Relaxed structures: Zr4CN3

Biaxial strain was applied to Zr4CN3 in the (001) plane. Positive strain is tensile. Indices refer to the conventional cell of the ordered crystal (Cmmm). On the cubic axes of the simpler crystal in which C and N aren't told apart, (001) is of the type {110}. The atoms and the rest of the lattice relaxed, so that the only stress is the imposed one.

Zr4CN3 (Cmmm), -0.75% biaxial strain in the (001) plane, relaxed in PBE (VASP):
{"group": "Cmmm", "cell": {"a": 6.496, "b": 9.179, "c": 3.288}, "sites": [["C", "2a", 0, 0, 0], ["N", "2b", 0, 0.5, 0], ["N", "4f", 0.25, 0.25, 0.5], ["Zr", "4h", 0.2476, 0, 0.5], ["Zr", "4i", 0, 0.2484, 0]]}

Zr4CN3 (Cmmm), +0.75% biaxial strain in the (001) plane, relaxed in PBE (VASP):
{"group": "Cmmm", "cell": {"a": 6.594, "b": 9.318, "c": 3.256}, "sites": [["C", "2a", 0, 0, 0], ["N", "2b", 0, 0.5, 0], ["N", "4f", 0.25, 0.25, 0.5], ["Zr", "4h", 0.2475, 0, 0.5], ["Zr", "4i", 0, 0.2476, 0]]}

Zr4CN3 (Cmmm), +1.5% biaxial strain in the (001) plane, relaxed in PBE (VASP):
{"group": "Cmmm", "cell": {"a": 6.643, "b": 9.387, "c": 3.242}, "sites": [["C", "2a", 0, 0, 0], ["N", "2b", 0, 0.5, 0], ["N", "4f", 0.25, 0.25, 0.5], ["Zr", "4h", 0.2475, 0, 0.5], ["Zr", "4i", 0, 0.247, 0]]}

Zr4CN3 (Cmmm), +1.5% biaxial strain in the (001) plane, other dimensions held, relaxed in PBE (VASP):
{"group": "Cmmm", "cell": {"a": 6.643, "b": 9.387, "c": 3.272}, "sites": [["C", "2a", 0, 0, 0], ["N", "2b", 0, 0.5, 0], ["N", "4f", 0.25, 0.25, 0.5], ["Zr", "4h", 0.2473, 0, 0.5], ["Zr", "4i", 0, 0.2472, 0]]}
